Zr2NbO6 (P-3m1)

This crystal was built from Zr2TiO6 (P-3m1; itself made from ZrO2 by substitution) by replacing Ti by Nb.

How was it computed?
GPAW relaxed the cell in PBE, with GPAW's PBE PAW data sets, plane waves to 800 eV, Gaussian smearing of 0.1 eV. A copy was also relaxed with the machine-learned potential SevenNet-0.

Computing times, on virtual CPUs of a shared server
Method | k-points | One run
PBE (GPAW) | 10×10×4 | 2.7 min on 6 CPUs
r2SCAN (VASP) | 10×10×4 | not given
SevenNet-0 | n/a | under 1 s on 1 CPU
One run is the wall time to compute the 9-atom cell from scratch, at fixed geometry with those k-points, plus any analysis of its bands, orbitals and charges, which differs between methods.

A machine-learned potential finds that this structure, once disturbed, distorts and gains at least 19 meV per atom. The density of states is a broadened average over interpolated bands, and can be 20% or more from the value at the Fermi level itself.

Where are the atoms?
data_Zr2NbO6
_symmetry_space_group_name_H-M 'P-3m1'
_symmetry_Int_Tables_number 164
_cell_length_a 3.582
_cell_length_b 3.582
_cell_length_c 8.775
_cell_angle_alpha 90
_cell_angle_beta 90
_cell_angle_gamma 120
loop_
_atom_site_label
_atom_site_fract_x
_atom_site_fract_y
_atom_site_fract_z
O1 0.6667 0.3333 0.4159
O2 0 0 0.245
O3 0.3333 0.6667 0.0768
Nb1 0 0 0
Zr1 0.3333 0.6667 0.3306

What does the calculation predict?
Method | Formation energy (eV/atom) | Volume per atom (Å³) | Bulk modulus (GPa) | Density of states at E_F (states/eV per atom)
PBE | −3.009 | 10.83 | n/a | 0.66
SevenNet-0 | −2.970 | 11.09 | 213 | n/a

It has no band gap in PBE, and the states at the Fermi level are mainly Nb d.

What is known of its stability?
At 0 K, SevenNet-0 finds it unstable, with imaginary vibration in a supercell of 36 atoms (down to 142i cm⁻¹).